Relaxed structures: Ni2GaAl

Films of Ni2GaAl with (110) faces were cut to different thicknesses. Each has the bulk's composition, and bare surfaces. The in-plane lattice was held at the bulk's, and all atoms relaxed.

The (110) surface of Ni2GaAl (Fm-3m), 4.1 Å film, relaxed in r2SCAN (VASP):
8
Lattice="4.0549 0 0 0 5.7345 0 0 0 15.0265" pbc="T T F"
Al 2.027 0 6.439
Ga 2.027 2.867 6.392
Ni 0 1.437 6.589
Ni 0 4.298 6.589
Ni 2.027 1.43 8.438
Ni 2.027 4.304 8.438
Ga 0 0 8.635
Al 0 2.867 8.588

The (110) surface of Ni2GaAl (Fm-3m), 4.1 Å film, relaxed in PBEsol (VASP):
8
Lattice="4.0523 0 0 0 5.7308 0 0 0 15.0265" pbc="T T F"
Al 2.026 0 6.422
Ga 2.026 2.865 6.387
Ni 0 1.441 6.6
Ni 0 4.29 6.6
Ni 2.026 1.424 8.427
Ni 2.026 4.307 8.427
Ga 0 0 8.64
Al 0 2.865 8.604

The (110) surface of Ni2GaAl (Fm-3m), 6.1 Å film, relaxed in r2SCAN (VASP):
12
Lattice="4.0549 0 0 0 5.7345 0 0 0 17.053" pbc="T T F"
Al 2.027 0 6.423
Ga 2.027 2.867 6.366
Ni 0 1.447 6.612
Ni 0 4.288 6.612
Ga 0 0 8.527
Ni 2.027 1.44 8.527
Al 0 2.867 8.527
Ni 2.027 4.294 8.527
Ni 0 1.447 10.441
Ni 0 4.288 10.441
Al 2.027 0 10.63
Ga 2.027 2.867 10.687

The (110) surface of Ni2GaAl (Fm-3m), 6.1 Å film, relaxed in PBEsol (VASP):
12
Lattice="4.0523 0 0 0 5.7308 0 0 0 17.053" pbc="T T F"
Al 2.026 0 6.413
Ga 2.026 2.865 6.374
Ni 0 1.445 6.613
Ni 0 4.286 6.613
Ga 0 0 8.527
Ni 2.026 1.434 8.527
Al 0 2.865 8.527
Ni 2.026 4.296 8.527
Ni 0 1.445 10.44
Ni 0 4.286 10.44
Al 2.026 0 10.64
Ga 2.026 2.865 10.679

The (110) surface of Ni2GaAl (Fm-3m), 8.1 Å film, relaxed in r2SCAN (VASP):
16
Lattice="4.0549 0 0 0 5.7345 0 0 0 19.0795" pbc="T T F"
Al 2.027 0 6.436
Ga 2.027 2.867 6.36
Ni 0 1.453 6.596
Ni 0 4.281 6.596
Ga 0 0 8.5
Al 0 2.867 8.518
Ni 2.027 1.441 8.562
Ni 2.027 4.293 8.562
Ni 0 1.426 10.517
Ni 0 4.309 10.517
Al 2.027 0 10.562
Ga 2.027 2.867 10.58
Ni 2.027 1.414 12.484
Ni 2.027 4.321 12.484
Al 0 2.867 12.643
Ga 0 0 12.719

The (110) surface of Ni2GaAl (Fm-3m), 8.1 Å film, relaxed in PBEsol (VASP):
16
Lattice="4.0523 0 0 0 5.7308 0 0 0 19.0795" pbc="T T F"
Al 2.026 0 6.428
Ga 2.026 2.865 6.366
Ni 0 1.452 6.599
Ni 0 4.279 6.599
Ga 0 0 8.504
Al 0 2.865 8.52
Ni 2.026 1.438 8.562
Ni 2.026 4.293 8.562
Ni 0 1.427 10.517
Ni 0 4.304 10.517
Al 2.026 0 10.559
Ga 2.026 2.865 10.575
Ni 2.026 1.414 12.48
Ni 2.026 4.317 12.48
Ga 0 0 12.713
Al 0 2.865 12.651
